Computed properties of DyLi2Pb (Fm-3m)

DyLi2Pb was built from DyPd2In (Fm-3m) by replacing In by Pb, then replacing Pd by Li.

How was it computed?
PBEsol: plane-wave DFT (our DFT code), gave the structure
HSE06: hybrid DFT (our DFT code), at the PBEsol geometry
PBEsol+U: plane-wave DFT (VASP; U = 6 eV on Dy f), relaxed for itself

Computing times, on virtual CPUs of a shared AMD EPYC server
Method | k-points | One run
PBEsol (our DFT code) | 9×9×9 | 31 s on 1 CPU
PBEsol+U (VASP) | 9×9×9 | not given
r2SCAN (VASP) | 9×9×9 | not given
HSE06 (our DFT code) | 7×7×7 | 94 s on 4 CPUs
HISS (our DFT code) | 7×7×7 | 3.7 min on 4 CPUs
One run is the wall time to compute the 4-atom cell from scratch, at fixed geometry with those k-points, plus any analysis of its bands, orbitals and charges, which differs between methods.

PBEsol: Without U the 4f levels lie too near the Fermi level. HSE06: An open 4f shell can settle in one of several states, which need not be the lowest. PBEsol+U: An open 4f shell can settle in one of several states. HSE06 tends to make a metal's bands too wide and its moments too large, so a GGA is often nearer to measurement. The density of states is a broadened average over interpolated bands, and can be 20% or more from the value at the Fermi level itself. The spins were started parallel, and another order may lie lower. A review of the runs doubts the density of states from PBEsol (FLEUR), as the run may have ended in a false, metastable or unconverged electronic or spin state.

Where are the atoms?
The crystal is cubic (Fm-3m). Its primitive cell in fractional coordinates:
a, b, c = 4.864, 4.864, 4.864 Å; α, β, γ = 60°, 60°, 60°
Li 0.25 0.25 0.25
Li 0.75 0.75 0.75
Pb 0.5 0.5 0.5
Dy 0 0 0

What does the calculation predict?
Method | Formation energy (eV/atom) | Spin moment per atom (μB) | Volume per atom (Å³) | Density of states at E_F (states/eV per atom)
PBEsol | −0.387 | 1.14 | 20.34 | 1.96
HSE06 | n/a | 1.02 | n/a | 0.98
PBEsol+U | n/a | 1.02 | 21.54 | 1.41

It has no band gap in PBEsol, and the states at the Fermi level are mainly Dy f. It has none in HSE06 or HISS either. In VASP, PBEsol gives a formation energy of −0.281 eV/atom and a density of states at E_F of 4.77 states/eV per atom. All-electron PBEsol in the program FLEUR disagrees on the density of states at E_F, giving 4.78 states/eV per atom.

What is known of its stability?
At 0 K, the machine-learned potential MACE-MPA-0 finds no imaginary vibration in a supercell of 32 atoms.